Crystal record: CaCu2In (R-3m)

CaCu2In was built from CaCu2Al (R-3m) by replacing Al by In.

Our DFT code relaxed the cell in r2SCAN, with our DFT code's soft PAW datasets, plane waves to 500 eV, Gaussian smearing of 0.1 eV. A copy was also relaxed with the hybrid HSE06 (our DFT code) and PBEsol (our DFT code).

Computing times, on virtual CPUs of a shared AMD EPYC server
Method | k-points | One run
r2SCAN (our DFT code) | 10×10×10 | 43 s on 1 CPU
r2SCAN (VASP) | 10×10×10 | not given
PBEsol (our DFT code) | 10×10×10 | 26 s on 1 CPU
r2SCAN+D4 (our DFT code) | 10×10×10 | 32 s on 1 CPU
OFR2 (VASP) | 10×10×10 | not given
HSE06 (our DFT code) | 8×8×8 | 42 s on 4 CPUs
RPA@r2SCAN (VASP) | n/a | not given
One run is the wall time to compute the 4-atom cell from scratch, at fixed geometry with those k-points, plus any analysis of its bands, orbitals and charges, which differs between methods. The RPA's time for a cell covers about twenty starts of its program, on the primitive cell and several k-meshes, which count as one run.

HSE06 tends to make a metal's bands too wide and its moments too large, so a GGA is often nearer to measurement. The density of states is a broadened average over interpolated bands, and can be 20% or more from the value at the Fermi level itself.

The crystal is trigonal (R-3m). Its primitive cell in JSON:
{"lattice_angstrom": [[-4.4436, 0.0, 0.0], [2.2218, -3.8482, 0.0], [2.2218, 1.2827, 4.9125]], "species": ["In", "Ca", "Cu", "Cu"], "fractional": [[0.0, 0.5, 0.5], [0.0, 0.0, 0.0], [0.3882, 0.1941, 0.5823], [0.6118, 0.8059, 0.4177]]}

Formation energy (eV/atom): r2SCAN gives −0.206, HSE06 gives −0.220, PBEsol gives −0.163
Volume per atom (Å³): r2SCAN gives 21.00, HSE06 gives 21.51, PBEsol gives 20.29
Bulk modulus (GPa): r2SCAN gives 52, HSE06 gives 45, PBEsol gives 50
Density of states at E_F (states/eV per atom): r2SCAN gives 0.39, HSE06 gives 0.33, PBEsol gives 0.41
Shear modulus (GPa): r2SCAN gives 27, HSE06 gives 26, PBEsol gives 27
Debye temperature from elasticity (K): r2SCAN gives 265, HSE06 gives 260, PBEsol gives 263

It has no band gap in r2SCAN. It has none in HSE06 either. PBEsol+D3(BJ) in the program GPAW has no result, as it relaxes the crystal to another structure.

At 0 K, PBEsol finds no imaginary vibration at the zone centre, though the machine-learned potential MACE-MPA-0 finds a vibration that is very soft or unstable. The RPA's numerical error is about 5 meV per atom in a crystal with a clear gap and 15 in one without, or at times three times that, so it doesn't resolve smaller differences. In RPA@r2SCAN (VASP), at the r2SCAN geometry, this crystal's formation energy from the elements is −0.160 eV/atom.